Relaxed structures: SnSSe

One point defect at a time was put into SnSSe: S vacancy (site 2 of 2); Sn vacancy (next to 6 Se); F interstitial. The perfect cell has 24 atoms. Its lattice was held, and the atoms relaxed.

SnSSe (P3m1), relaxed in PBE+D3(BJ) (GPAW):
{"group": "P3m1", "cell": {"a": 3.747, "c": 11.861}, "sites": [["S", "1a", 0, 0, 0.252], ["S", "1b", "1/3", "2/3", 0.4968], ["Se", "1b", "1/3", "2/3", 0.0121], ["Se", "1c", "2/3", "1/3", 0.7392], ["Sn", "1a", 0, 0, 0.8755], ["Sn", "1c", "2/3", "1/3", 0.3742]]}

A neutral S vacancy (site 2 of 2) in SnSSe (P3m1), 24-atom cell, relaxed in PBE+D3(BJ) (GPAW):
23
Lattice="7.4949 0 0 -3.7474 6.4907 0 0 0 11.8606" pbc="T T T"
Sn 1.841 3.225 1.513
Sn 5.599 3.237 1.5
Sn -0.037 6.468 1.535
Sn 3.73 6.473 1.5
Se 1.815 1.068 3.136
Se 5.594 1.064 3.145
Se -0.04 4.281 3.136
Se 3.729 4.315 3.123
S 3.384 2.183 5.902
S 1.711 5.082 5.902
S -1.836 5.429 5.995
Sn 5.767 1.164 6.747
Sn 3.752 4.328 7.395
Sn 2.05 0.994 7.654
Sn 0.014 4.521 7.654
S 0.038 0.038 8.766
S 4.073 0.186 8.844
S -1.82 3.257 8.766
S 1.862 3.237 8.933
Se -0.033 2.143 11.742
Se -1.876 5.406 11.739
Se 3.725 2.145 11.766
Se 1.848 5.396 11.766

A neutral Sn vacancy (next to 6 Se) in SnSSe (P3m1), 24-atom cell, relaxed in PBE+D3(BJ) (GPAW):
23
Lattice="7.4949 0 0 -3.7474 6.4907 0 0 0 11.8606" pbc="T T T"
Se -2.431 6.274 0.622
Sn 4.099 0.198 1.308
Sn 1.778 3.426 1.333
Sn -1.927 3.652 1.412
Se 0.777 0.667 2.761
Se 5.872 1.43 2.991
Se -0.002 4.675 3.081
Se 3.611 3.459 3.241
S 3.823 1.929 6.034
S 0.091 1.984 6.016
S -1.814 5.241 5.991
S 1.951 5.269 5.997
Sn 0.068 4.172 7.443
Sn 3.811 4.157 7.426
Sn 1.949 0.907 7.49
Sn 5.692 0.901 7.498
S 1.94 3.11 8.897
S 5.675 3.096 8.889
S 0.048 6.296 8.949
S 3.841 6.326 8.926
Se -0.158 2.83 11.538
Se 3.742 2.349 11.619
Se 2.187 5.6 11.748

A neutral F interstitial in SnSSe (P3m1), 24-atom cell, relaxed in PBE+D3(BJ) (GPAW):
25
Lattice="7.4949 0 0 -3.7474 6.4907 0 0 0 11.8606" pbc="T T T"
F 4.635 3.815 0.19
Sn 0.08 0.01 1.465
Sn 1.905 3.171 1.465
Sn 0.129 6.416 1.779
Sn -1.753 3.176 1.855
Se 3.789 4.303 3.13
Se 1.897 1.068 3.204
Se 5.756 1.003 3.307
Se 0.136 4.25 3.307
S 0.061 2.128 5.979
S 3.796 2.14 5.988
S -1.829 5.378 5.988
S 1.957 5.361 5.981
Sn 1.932 1.048 7.446
Sn 5.683 1.059 7.425
Sn 0.05 4.285 7.425
Sn 3.803 4.295 7.469
S 0.091 6.438 8.848
S -1.829 3.22 8.902
S 1.903 3.212 8.907
S -3.704 6.482 8.907
Se 3.335 1.644 11.538
Se -1.63 6.026 11.538
Se -0.226 2.294 11.814
Se 1.886 5.402 11.805
